Relaxed structures: SrCuAs

In SrCuAs, one Cu atom in 8 was replaced by Zn, Pd or Pb. All runs used one cell of 24 atoms, in which the atoms and the lattice relaxed.

SrCuAs (P63/mmc), relaxed in r2SCAN+rVV10:
{"group": "P6_3/mmc", "cell": {"a": 4.232, "c": 8.503}, "sites": [["As", "2d", "1/3", "2/3", 0.75], ["Cu", "2c", "1/3", "2/3", 0.25], ["Sr", "2a", 0, 0, 0]]}

Zn substituting for Cu in SrCuAs (P63/mmc), 1 in 8, relaxed in r2SCAN:
{"group": "P-6m2", "cell": {"a": 8.457, "c": 8.726}, "sites": [["As", "1b", 0, 0, 0.5], ["As", "1e", "2/3", "1/3", 0], ["As", "3j", 0.1689, 0.3378, 0], ["As", "3k", 0.0005, 0.5002, 0.5], ["Cu", "1f", "2/3", "1/3", 0.5], ["Cu", "3j", 0.5013, 0.0026, 0], ["Cu", "3k", 0.1665, 0.333, 0.5], ["Sr", "2h", "1/3", "2/3", 0.2543], ["Sr", "6n", 0.3364, 0.1682, 0.2548], ["Zn", "1a", 0, 0, 0]]}

Zn substituting for Cu in SrCuAs (P63/mmc), 1 in 8, relaxed in PBEsol:
{"group": "P-6m2", "cell": {"a": 8.384, "c": 8.618}, "sites": [["As", "1b", 0, 0, 0.5], ["As", "1e", "2/3", "1/3", 0], ["As", "3j", 0.1693, 0.3386, 0], ["As", "3k", 0.0006, 0.5003, 0.5], ["Cu", "1f", "2/3", "1/3", 0.5], ["Cu", "3j", 0.5014, 0.0027, 0], ["Cu", "3k", 0.1665, 0.3329, 0.5], ["Sr", "2h", "1/3", "2/3", 0.2542], ["Sr", "6n", 0.3367, 0.1683, 0.2547], ["Zn", "1a", 0, 0, 0]]}

Zn substituting for Cu in SrCuAs (P63/mmc), 1 in 8, relaxed in r2SCAN+rVV10:
{"group": "P-6m2", "cell": {"a": 8.425, "c": 8.665}, "sites": [["As", "1b", 0, 0, 0.5], ["As", "1e", "2/3", "1/3", 0], ["As", "3j", 0.1689, 0.3377, 0], ["As", "3k", 0.0006, 0.5003, 0.5], ["Cu", "1f", "2/3", "1/3", 0.5], ["Cu", "3j", 0.5013, 0.0026, 0], ["Cu", "3k", 0.1665, 0.333, 0.5], ["Sr", "2h", "1/3", "2/3", 0.2541], ["Sr", "6n", 0.3365, 0.1682, 0.2547], ["Zn", "1a", 0, 0, 0]]}

Pd substituting for Cu in SrCuAs (P63/mmc), 1 in 8, relaxed in r2SCAN:
{"group": "P-6m2", "cell": {"a": 8.495, "c": 8.639}, "sites": [["As", "1b", 0, 0, 0.5], ["As", "1e", "2/3", "1/3", 0], ["As", "3j", 0.1713, 0.3426, 0], ["As", "3k", 0.5005, 0.001, 0.5], ["Cu", "1f", "2/3", "1/3", 0.5], ["Cu", "3j", 0.0009, 0.5005, 0], ["Cu", "3k", 0.1665, 0.333, 0.5], ["Pd", "1a", 0, 0, 0], ["Sr", "2h", "1/3", "2/3", 0.2529], ["Sr", "6n", 0.3296, 0.1648, 0.2473]]}

Pd substituting for Cu in SrCuAs (P63/mmc), 1 in 8, relaxed in PBEsol:
{"group": "P-6m2", "cell": {"a": 8.42, "c": 8.538}, "sites": [["As", "1b", 0, 0, 0.5], ["As", "1e", "2/3", "1/3", 0], ["As", "3j", 0.171, 0.342, 0], ["As", "3k", 0.5005, 0.001, 0.5], ["Cu", "1f", "2/3", "1/3", 0.5], ["Cu", "3j", 0.0005, 0.5003, 0], ["Cu", "3k", 0.1665, 0.333, 0.5], ["Pd", "1a", 0, 0, 0], ["Sr", "2h", "1/3", "2/3", 0.2527], ["Sr", "6n", 0.3299, 0.165, 0.2473]]}

Pd substituting for Cu in SrCuAs (P63/mmc), 1 in 8, relaxed in r2SCAN+rVV10:
{"group": "P-6m2", "cell": {"a": 8.465, "c": 8.574}, "sites": [["As", "1b", 0, 0, 0.5], ["As", "1e", "2/3", "1/3", 0], ["As", "3j", 0.1713, 0.3426, 0], ["As", "3k", 0.5005, 0.0011, 0.5], ["Cu", "1f", "2/3", "1/3", 0.5], ["Cu", "3j", 0.0007, 0.5003, 0], ["Cu", "3k", 0.1665, 0.333, 0.5], ["Pd", "1a", 0, 0, 0], ["Sr", "2h", "1/3", "2/3", 0.2529], ["Sr", "6n", 0.3297, 0.1649, 0.2473]]}

Pb substituting for Cu in SrCuAs (P63/mmc), 1 in 8, relaxed in r2SCAN:
{"group": "P3m1", "cell": {"a": 8.575, "c": 8.82}, "sites": [["As", "1a", 0, 0, 0.7574], ["As", "1c", "2/3", "1/3", 0.2532], ["As", "3d", 0.186, 0.372, 0.2361], ["As", "3d", 0.5006, 0.0012, 0.748], ["Cu", "1c", "2/3", "1/3", 0.7525], ["Cu", "3d", 0.1653, 0.3305, 0.7499], ["Cu", "3d", 0.5035, 0.0069, 0.2489], ["Pb", "1a", 0, 0, 0.2757], ["Sr", "1b", "1/3", "2/3", 0.5077], ["Sr", "1b", "1/3", "2/3", 0.9784], ["Sr", "3d", 0.3313, 0.1657, 0.9973], ["Sr", "3d", 0.3382, 0.1691, 0.5096]]}

Pb substituting for Cu in SrCuAs (P63/mmc), 1 in 8, relaxed in PBEsol:
{"group": "P3m1", "cell": {"a": 8.477, "c": 8.752}, "sites": [["As", "1a", 0, 0, 0.757], ["As", "1c", "2/3", "1/3", 0.2536], ["As", "3d", 0.1852, 0.3704, 0.232], ["As", "3d", 0.5003, 0.0006, 0.7483], ["Cu", "1c", "2/3", "1/3", 0.7536], ["Cu", "3d", 0.1653, 0.3306, 0.7497], ["Cu", "3d", 0.5038, 0.0076, 0.2493], ["Pb", "1a", 0, 0, 0.2842], ["Sr", "1b", "1/3", "2/3", 0.5064], ["Sr", "1b", "1/3", "2/3", 0.976], ["Sr", "3d", 0.3329, 0.1664, 0.9966], ["Sr", "3d", 0.3417, 0.1709, 0.5117]]}

Pb substituting for Cu in SrCuAs (P63/mmc), 1 in 8, relaxed in r2SCAN+rVV10:
{"group": "P3m1", "cell": {"a": 8.541, "c": 8.752}, "sites": [["As", "1a", 0, 0, 0.7573], ["As", "1c", "2/3", "1/3", 0.2527], ["As", "3d", 0.1859, 0.3718, 0.2361], ["As", "3d", 0.5006, 0.0012, 0.7481], ["Cu", "1c", "2/3", "1/3", 0.7526], ["Cu", "3d", 0.1653, 0.3305, 0.7498], ["Cu", "3d", 0.5035, 0.007, 0.2491], ["Pb", "1a", 0, 0, 0.276], ["Sr", "1b", "1/3", "2/3", 0.508], ["Sr", "1b", "1/3", "2/3", 0.9782], ["Sr", "3d", 0.3316, 0.1658, 0.9972], ["Sr", "3d", 0.3383, 0.1692, 0.5094]]}
